Crystal record: Rb3GdCl6 (Fm-3m)

The starting structure is Materials Project mp-1114105.

Method
VASP relaxed the atoms and the lattice in PBE+U, with PBE PAW potentials (Cl, Rb_sv, Gd), a 520 eV cutoff, Gaussian smearing of 0.05 eV, U = 6 eV on Gd f and 4×4×4 k-points along the computed cell's own vectors. The spins are collinear and spin–orbit coupling is left out, so no moment has an orbital part. An atom's moment is the part within a sphere round it, so the atoms' moments needn't add up to the cell's. In a test, a search of spin orders like the one below ended with antiparallel spins for three in four known antiferromagnets, and with parallel ones for seven in eight ferromagnets.

Computing times, on virtual CPUs of a shared server
Method | k-points | Work | Runs | Total CPU time
PBE+U (VASP) | 4×4×4 | 1 cell of 10 atoms, relaxed | 4 | 2.8 h
A total includes any relaxation, mostly from another method's geometry, and further runs for band edges, spin states, other properties or references, whose cells and meshes can differ.

A machine-learned potential finds that the relaxed structure, once disturbed, distorts and gains about 52 meV per atom or more. The PBE+U formation energy is against the pure elements, each relaxed by the same method. It includes the fitted corrections of Wang et al. (2021) that the Materials Project uses: −0.614 eV for each Cl. In a test on known compounds, such values lay typically 0.05 eV per atom from measured enthalpies, and over 0.18 in one case of ten. It doesn't show whether the crystal is stable against other compounds.

Structure
The crystal is cubic (Fm-3m). Its 10-atom cell in extended XYZ format, in Å:
10
Lattice="0 5.7864 5.7864 5.7864 0 5.7864 5.7864 5.7864 0" pbc="T T T"
Cl 2.671 5.786 5.786
Cl 5.786 5.786 2.671
Cl 8.902 5.786 5.786
Cl 5.786 2.671 5.786
Cl 5.786 8.902 5.786
Cl 5.786 5.786 8.902
Rb 8.68 8.68 8.68
Rb 2.893 2.893 2.893
Rb 5.786 5.786 5.786
Gd 0 0 0

Spin moments in μB, in the same order of atoms:
PBE+U: −0.01 −0.01 −0.01 −0.01 −0.01 −0.01 0.00 0.00 0.00 6.85

Results
Property | Method and value
Net spin moment of the 10-atom cell | PBE+U gives 7.00 μB
Formation energy | PBE+U gives −2.469 eV/atom
Volume | PBE+U gives 38.75 Å³ per atom

In PBE+U the state given has parallel spins, and a gap at the computed k-points. Its spins started with sizes of 7 μB on Gd. The crystal was first relaxed from a start with parallel spins, and one other pattern of signs was then tried at that geometry. The first state is the one given. The other had antiparallel spins that cancel, and lay within 1 meV per atom of Gd of it, above or below. So small a difference leaves the true order open. The relaxation kept the symmetry of the atoms and their starting spins. Any distortions of under 0.02 Å were then averaged out.